MoV2N (C2/m)

MoV2N was modelled from TaV2N (C2/m) by replacing Ta by Mo.

Method
Our DFT code relaxed the cell in r2SCAN, with our DFT code's soft PAW datasets, plane waves to 500 eV, Gaussian smearing of 0.1 eV. A copy was also relaxed with PBEsol (our DFT code).

Computing times, on virtual CPUs of a shared AMD EPYC server
Method | k-points | One run
r2SCAN (our DFT code) | 9×9×13 | 50 s on 1 CPU
PBEsol (our DFT code) | 9×9×13 | 32 s on 1 CPU
mBEEF (VASP) | 9×9×13 | not given
r2SCAN+SOC (our DFT code) | 9×9×13 | 1.9 min on 1 CPU
HSE06 (our DFT code) | 7×7×11 | 61 s on 2 CPUs
HISS (our DFT code) | 7×7×11 | 66 s on 2 CPUs
PBEsol+DMFT (w2dynamics) | 14×10×10 | not given
One run is the wall time to compute the 4-atom cell from scratch, at fixed geometry with those k-points, plus any analysis of its bands, orbitals and charges, which differs between methods. DMFT's k-points and times are for primitive cells, which can have fewer atoms, and one run covers its bands and all the iterations of its loop.

The plasma energy is the unscreened one, from the bands' slopes on the Fermi surface, which was sampled on a fine grid of its own, and not on the k-mesh. It is not the plasmon's energy, which is shifted by transitions between bands. Among metals that have been measured, Drude fits to optical data mostly come within 10% of such values for simple and noble metals. They are up to about 40% lower for transition metals and their compounds, and lower still for strongly correlated ones. The mean over directions is a root mean square. The resistivity is only the part that phonons cause in a perfect, ordered crystal, by the Boltzmann equation with harmonic phonons and no thermal expansion. In tests, half of 74 compounds measured 1.1 to 2 times r2SCAN's value, or 1.2 to 2.1 times PBEsol's, in part from their defects. A quarter measured more, carbides often several times as much, and a few about a third less than was computed. The mean over directions is the inverse of the mean conductivity, and is near a polycrystal's value.

Properties
Method | Formation energy (eV/atom) | Volume per atom (Å³) | Resistivity from phonons at 300 K (mean over directions), in μΩ cm | Drude plasma energy (mean over directions), in eV
r2SCAN | −0.669 | 11.79 | 25.8 | 5.35
PBEsol | −0.682 | 11.57 | 25.2 | 5.31

It has no band gap in r2SCAN, and the states at the Fermi level are mainly V d and Mo d. It has none in HSE06 or HISS either. Dynamical mean-field theory (PBEsol+DMFT in w2dynamics; U = 3.7 eV and J = 0.53 eV on Mo d; U = 5.8 eV and J = 0.64 eV on V d; a static U of 6 eV on N p) describes the paramagnet at 600 K. Such results depend on U and J, and some true Mott insulators stay metals. The paramagnet is a Fermi liquid. It has a mass enhancement of 1.3 and no large unscreened d moment.

Stability
At 0 K, r2SCAN finds no imaginary vibration in a supercell of 320 atoms.

Structure
The crystal is monoclinic (C2/m). Its primitive cell in POSCAR format:
MoV2N
1.0
3.9403 -2.1608 -0.0457
3.9403 2.1608 -0.0457
-0.354 0 2.7733
N V Mo
1 2 1
Direct
0.5 0.5 0
0.3248 0.3248 0.4197
0.6752 0.6752 0.5803
0 0 0